Relaxed structures: ZrTe

A uniaxial stress strained ZrTe along [11-20]. Positive strain is tensile. The atoms and the rest of the lattice relaxed, so that the only stress is the imposed one.

ZrTe (P-6m2), relaxed in LAK (VASP):
{"group": "P-6m2", "cell": {"a": 3.855, "c": 3.909}, "sites": [["Te", "1d", "1/3", "2/3", 0.5], ["Zr", "1a", 0, 0, 0]]}

ZrTe (P-6m2), relaxed in N12-SX (VASP):
{"group": "P-6m2", "cell": {"a": 3.739, "c": 3.89}, "sites": [["Te", "1d", "1/3", "2/3", 0.5], ["Zr", "1a", 0, 0, 0]]}

ZrTe (P-6m2), relaxed in WC (SIESTA):
{"group": "P-6m2", "cell": {"a": 3.763, "c": 3.885}, "sites": [["Te", "1d", "1/3", "2/3", 0.5], ["Zr", "1a", 0, 0, 0]]}

ZrTe (P-6m2), -1.5% uniaxial strain along [11-20], relaxed in r2SCAN (our DFT code):
{"group": "Amm2", "cell": {"a": 3.886, "b": 3.749, "c": 6.617}, "sites": [["Te", "2b", 0.5, 0, 0.6676], ["Zr", "2a", 0, 0, 0.999]]}

ZrTe (P-6m2), -1.5% uniaxial strain along [11-20], relaxed in PBEsol (our DFT code):
{"group": "Amm2", "cell": {"a": 3.873, "b": 3.68, "c": 6.493}, "sites": [["Te", "2b", 0.5, 0, 0.6677], ["Zr", "2a", 0, 0, 0.999]]}

ZrTe (P-6m2), -1.5% uniaxial strain along [11-20], relaxed in OFR2 (VASP):
{"group": "Amm2", "cell": {"a": 3.871, "b": 3.71, "c": 6.548}, "sites": [["Te", "2b", 0.5, 0, 0.6677], ["Zr", "2a", 0, 0, 0.999]]}

ZrTe (P-6m2), -1.5% uniaxial strain along [11-20], relaxed in LAK (VASP):
{"group": "Amm2", "cell": {"a": 3.926, "b": 3.797, "c": 6.703}, "sites": [["Te", "2b", 0.5, 0, 0.6676], ["Zr", "2a", 0, 0, 0.9991]]}

ZrTe (P-6m2), -1.5% uniaxial strain along [11-20], relaxed in HSE06 (our DFT code):
{"group": "Amm2", "cell": {"a": 3.866, "b": 3.717, "c": 6.562}, "sites": [["Te", "2b", 0.5, 0, 0.6676], ["Zr", "2a", 0, 0, 0.999]]}

ZrTe (P-6m2), -1.5% uniaxial strain along [11-20], relaxed in WC (SIESTA):
{"group": "Amm2", "cell": {"a": 3.904, "b": 3.706, "c": 6.542}, "sites": [["Te", "2b", 0.5, 0, 0.6677], ["Zr", "2a", 0, 0, 0.999]]}

ZrTe (P-6m2), -0.75% uniaxial strain along [11-20], relaxed in r2SCAN (our DFT code):
{"group": "Amm2", "cell": {"a": 3.877, "b": 3.778, "c": 6.605}, "sites": [["Te", "2b", 0.5, 0, 0.6672], ["Zr", "2a", 0, 0, 0.9995]]}

ZrTe (P-6m2), -0.75% uniaxial strain along [11-20], relaxed in PBEsol (our DFT code):
{"group": "Amm2", "cell": {"a": 3.863, "b": 3.708, "c": 6.483}, "sites": [["Te", "2b", 0.5, 0, 0.6672], ["Zr", "2a", 0, 0, 0.9995]]}

ZrTe (P-6m2), -0.75% uniaxial strain along [11-20], relaxed in OFR2 (VASP):
{"group": "Amm2", "cell": {"a": 3.862, "b": 3.739, "c": 6.537}, "sites": [["Te", "2b", 0.5, 0, 0.6672], ["Zr", "2a", 0, 0, 0.9995]]}

ZrTe (P-6m2), -0.75% uniaxial strain along [11-20], relaxed in LAK (VASP):
{"group": "Amm2", "cell": {"a": 3.917, "b": 3.826, "c": 6.691}, "sites": [["Te", "2b", 0.5, 0, 0.6671], ["Zr", "2a", 0, 0, 0.9995]]}

ZrTe (P-6m2), -0.75% uniaxial strain along [11-20], relaxed in HSE06 (our DFT code):
{"group": "Amm2", "cell": {"a": 3.857, "b": 3.745, "c": 6.549}, "sites": [["Te", "2b", 0.5, 0, 0.6672], ["Zr", "2a", 0, 0, 0.9995]]}

ZrTe (P-6m2), -0.75% uniaxial strain along [11-20], relaxed in WC (SIESTA):
{"group": "Amm2", "cell": {"a": 3.894, "b": 3.735, "c": 6.531}, "sites": [["Te", "2b", 0.5, 0, 0.6672], ["Zr", "2a", 0, 0, 0.9995]]}

ZrTe (P-6m2), +0.75% uniaxial strain along [11-20], relaxed in r2SCAN (our DFT code):
{"group": "Amm2", "cell": {"a": 3.859, "b": 3.835, "c": 6.579}, "sites": [["Te", "2b", 0.5, 0, 0.3338], ["Zr", "2a", 0, 0, 0.9995]]}

ZrTe (P-6m2), +0.75% uniaxial strain along [11-20], relaxed in PBEsol (our DFT code):
{"group": "Amm2", "cell": {"a": 3.844, "b": 3.764, "c": 6.46}, "sites": [["Te", "2b", 0.5, 0, 0.3339], ["Zr", "2a", 0, 0, 0.9995]]}

ZrTe (P-6m2), +0.75% uniaxial strain along [11-20], relaxed in OFR2 (VASP):
{"group": "Amm2", "cell": {"a": 3.843, "b": 3.795, "c": 6.511}, "sites": [["Te", "2b", 0.5, 0, 0.3339], ["Zr", "2a", 0, 0, 0.9995]]}

ZrTe (P-6m2), +0.75% uniaxial strain along [11-20], relaxed in LAK (VASP):
{"group": "Amm2", "cell": {"a": 3.9, "b": 3.884, "c": 6.663}, "sites": [["Te", "2b", 0.5, 0, 0.3338], ["Zr", "2a", 0, 0, 0.9995]]}

ZrTe (P-6m2), +0.75% uniaxial strain along [11-20], relaxed in HSE06 (our DFT code):
{"group": "Amm2", "cell": {"a": 3.841, "b": 3.802, "c": 6.522}, "sites": [["Te", "2b", 0.5, 0, 0.3338], ["Zr", "2a", 0, 0, 0.9995]]}

ZrTe (P-6m2), +0.75% uniaxial strain along [11-20], relaxed in WC (SIESTA):
{"group": "Amm2", "cell": {"a": 3.876, "b": 3.791, "c": 6.505}, "sites": [["Te", "2b", 0.5, 0, 0.3339], ["Zr", "2a", 0, 0, 0.9995]]}

ZrTe (P-6m2), +1.5% uniaxial strain along [11-20], relaxed in r2SCAN (our DFT code):
{"group": "Amm2", "cell": {"a": 3.851, "b": 3.863, "c": 6.564}, "sites": [["Te", "2b", 0.5, 0, 0.3344], ["Zr", "2a", 0, 0, 0.999]]}

ZrTe (P-6m2), +1.5% uniaxial strain along [11-20], relaxed in PBEsol (our DFT code):
{"group": "Amm2", "cell": {"a": 3.835, "b": 3.792, "c": 6.448}, "sites": [["Te", "2b", 0.5, 0, 0.3344], ["Zr", "2a", 0, 0, 0.9989]]}

ZrTe (P-6m2), +1.5% uniaxial strain along [11-20], relaxed in LDA (VASP):
{"group": "Amm2", "cell": {"a": 3.812, "b": 3.776, "c": 6.419}, "sites": [["Te", "2b", 0.5, 0, 0.3344], ["Zr", "2a", 0, 0, 0.9989]]}

ZrTe (P-6m2), +1.5% uniaxial strain along [11-20], relaxed in OFR2 (VASP):
{"group": "Amm2", "cell": {"a": 3.834, "b": 3.823, "c": 6.497}, "sites": [["Te", "2b", 0.5, 0, 0.3344], ["Zr", "2a", 0, 0, 0.9989]]}

ZrTe (P-6m2), +1.5% uniaxial strain along [11-20], relaxed in LAK (VASP):
{"group": "Amm2", "cell": {"a": 3.892, "b": 3.913, "c": 6.648}, "sites": [["Te", "2b", 0.5, 0, 0.3343], ["Zr", "2a", 0, 0, 0.999]]}

ZrTe (P-6m2), +1.5% uniaxial strain along [11-20], relaxed in N12-SX (VASP):
{"group": "Amm2", "cell": {"a": 3.871, "b": 3.795, "c": 6.452}, "sites": [["Te", "2b", 0.5, 0, 0.3344], ["Zr", "2a", 0, 0, 0.999]]}

ZrTe (P-6m2), +1.5% uniaxial strain along [11-20], relaxed in HSE06 (our DFT code):
{"group": "Amm2", "cell": {"a": 3.833, "b": 3.83, "c": 6.507}, "sites": [["Te", "2b", 0.5, 0, 0.3343], ["Zr", "2a", 0, 0, 0.999]]}

ZrTe (P-6m2), +1.5% uniaxial strain along [11-20], relaxed in WC (SIESTA):
{"group": "Amm2", "cell": {"a": 3.867, "b": 3.819, "c": 6.493}, "sites": [["Te", "2b", 0.5, 0, 0.3344], ["Zr", "2a", 0, 0, 0.9989]]}

ZrTe (P-6m2), +1.5% uniaxial strain along [11-20], other dimensions held, relaxed in r2SCAN (our DFT code):
{"group": "Amm2", "cell": {"a": 3.868, "b": 3.863, "c": 6.592}, "sites": [["Te", "2b", 0.5, 0, 0.3341], ["Zr", "2a", 0, 0, 0.9992]]}

ZrTe (P-6m2), +1.5% uniaxial strain along [11-20], other dimensions held, relaxed in PBEsol (our DFT code):
{"group": "Amm2", "cell": {"a": 3.854, "b": 3.792, "c": 6.471}, "sites": [["Te", "2b", 0.5, 0, 0.3342], ["Zr", "2a", 0, 0, 0.9992]]}

ZrTe (P-6m2), +1.5% uniaxial strain along [11-20], other dimensions held, relaxed in OFR2 (VASP):
{"group": "Amm2", "cell": {"a": 3.852, "b": 3.823, "c": 6.524}, "sites": [["Te", "2b", 0.5, 0, 0.3341], ["Zr", "2a", 0, 0, 0.9992]]}

ZrTe (P-6m2), +1.5% uniaxial strain along [11-20], other dimensions held, relaxed in LAK (VASP):
{"group": "Amm2", "cell": {"a": 3.909, "b": 3.913, "c": 6.678}, "sites": [["Te", "2b", 0.5, 0, 0.3341], ["Zr", "2a", 0, 0, 0.9992]]}

ZrTe (P-6m2), +1.5% uniaxial strain along [11-20], other dimensions held, relaxed in HSE06 (our DFT code):
{"group": "Amm2", "cell": {"a": 3.848, "b": 3.83, "c": 6.536}, "sites": [["Te", "2b", 0.5, 0, 0.3341], ["Zr", "2a", 0, 0, 0.9992]]}

ZrTe (P-6m2), +1.5% uniaxial strain along [11-20], other dimensions held, relaxed in WC (SIESTA):
{"group": "Amm2", "cell": {"a": 3.885, "b": 3.819, "c": 6.518}, "sites": [["Te", "2b", 0.5, 0, 0.3342], ["Zr", "2a", 0, 0, 0.9991]]}
